Relaxed structures: Cd4SSeTe2

In Cd4SSeTe2, every Cd atom was replaced by Mg, Zn or Hg. Each began in the structure of Cd4SSeTe2, and the atoms and the lattice relaxed within its symmetry.

Cd4SSeTe2 (P-42m), relaxed in LDA (CP2K):
{"group": "P-42m", "cell": {"a": 6.193, "c": 6.166}, "sites": [["Cd", "4n", 0.2559, 0.2559, 0.7736], ["S", "1d", 0.5, 0.5, 0], ["Se", "1a", 0, 0, 0], ["Te", "2f", 0, 0.5, 0.5]]}

Mg4SSeTe2 (P-42m), relaxed in LDA (CP2K):
{"group": "P-42m", "cell": {"a": 6.107, "c": 6.074}, "sites": [["Mg", "4n", 0.2564, 0.2564, 0.7765], ["S", "1d", 0.5, 0.5, 0], ["Se", "1a", 0, 0, 0], ["Te", "2f", 0, 0.5, 0.5]]}

Zn4SSeTe2 (P-42m), relaxed in LDA (CP2K):
{"group": "P-42m", "cell": {"a": 5.75, "c": 5.719}, "sites": [["S", "1d", 0.5, 0.5, 0], ["Se", "1a", 0, 0, 0], ["Te", "2f", 0, 0.5, 0.5], ["Zn", "4n", 0.2571, 0.2571, 0.7757]]}

Hg4SSeTe2 (P-42m), relaxed in LDA (CP2K):
{"group": "P-42m", "cell": {"a": 6.221, "c": 6.21}, "sites": [["Hg", "4n", 0.2564, 0.2564, 0.773], ["S", "1d", 0.5, 0.5, 0], ["Se", "1a", 0, 0, 0], ["Te", "2f", 0, 0.5, 0.5]]}

Hg4SSeTe2 (P-42m), held on the lattice of Cd4SSeTe2, relaxed in LDA (CP2K):
{"group": "P-42m", "cell": {"a": 6.193, "c": 6.166}, "sites": [["Hg", "4n", 0.2565, 0.2565, 0.7734], ["S", "1d", 0.5, 0.5, 0], ["Se", "1a", 0, 0, 0], ["Te", "2f", 0, 0.5, 0.5]]}
